Relaxed structures: MgZn3S4

The Mg and Zn atoms of MgZn3S4 were arranged in different patterns on the sites that they share. All patterns used one cell of 16 atoms with 8 of these sites, and the atoms and the lattice relaxed.

MgZn3S4 (Pm), Pm order with 42% unlike pairs, relaxed in PBEsol (VASP):
{"group": "Pm", "cell": {"a": 6.278, "b": 3.834, "c": 6.663, "beta": 90.04}, "sites": [["Mg", "1b", 0.4976, 0.5, 0.0894], ["S", "1a", 0.3666, 0, 0.9111], ["S", "1a", 0.8703, 0, 0.5886], ["S", "1b", 0.3695, 0.5, 0.4325], ["S", "1b", 0.8863, 0.5, 0.0908], ["Zn", "1a", 0.498, 0, 0.5886], ["Zn", "1a", 0.9977, 0, 0.9191], ["Zn", "1b", 0.9984, 0.5, 0.4264]]}

MgZn3S4 (Pmc21), relaxed in PBEsol (VASP):
{"group": "Pmc2_1", "cell": {"a": 3.832, "b": 13.36, "c": 6.262}, "sites": [["Mg", "2b", 0.5, 0.4142, 0.997], ["S", "2a", 0, 0.1626, 0.3703], ["S", "2a", 0, 0.323, 0.8678], ["S", "2b", 0.5, 0.0809, 0.8706], ["S", "2b", 0.5, 0.4104, 0.386], ["Zn", "2a", 0, 0.1606, 0.9974], ["Zn", "2a", 0, 0.3258, 0.4979], ["Zn", "2b", 0.5, 0.0826, 0.4974]]}

MgZn3S4 (Pm), Pm order with 33% unlike pairs, relaxed in PBEsol (VASP):
{"group": "Pm", "cell": {"a": 6.274, "b": 3.834, "c": 13.33, "beta": 90.03}, "sites": [["Mg", "1a", 0.4974, 0, 0.7898], ["Mg", "1b", 0.4979, 0.5, 0.0501], ["S", "1a", 0.3692, 0, 0.4613], ["S", "1a", 0.3695, 0, 0.9604], ["S", "1a", 0.8699, 0, 0.2956], ["S", "1a", 0.8861, 0, 0.7943], ["S", "1b", 0.3661, 0.5, 0.7006], ["S", "1b", 0.3686, 0.5, 0.2213], ["S", "1b", 0.8701, 0.5, 0.5427], ["S", "1b", 0.887, 0.5, 0.0468], ["Zn", "1a", 0.001, 0, 0.9617], ["Zn", "1a", 0.4973, 0, 0.299], ["Zn", "1a", 0.9964, 0, 0.4609], ["Zn", "1b", 0.4977, 0.5, 0.5393], ["Zn", "1b", 0.9972, 0.5, 0.708], ["Zn", "1b", 0.9974, 0.5, 0.2147]]}
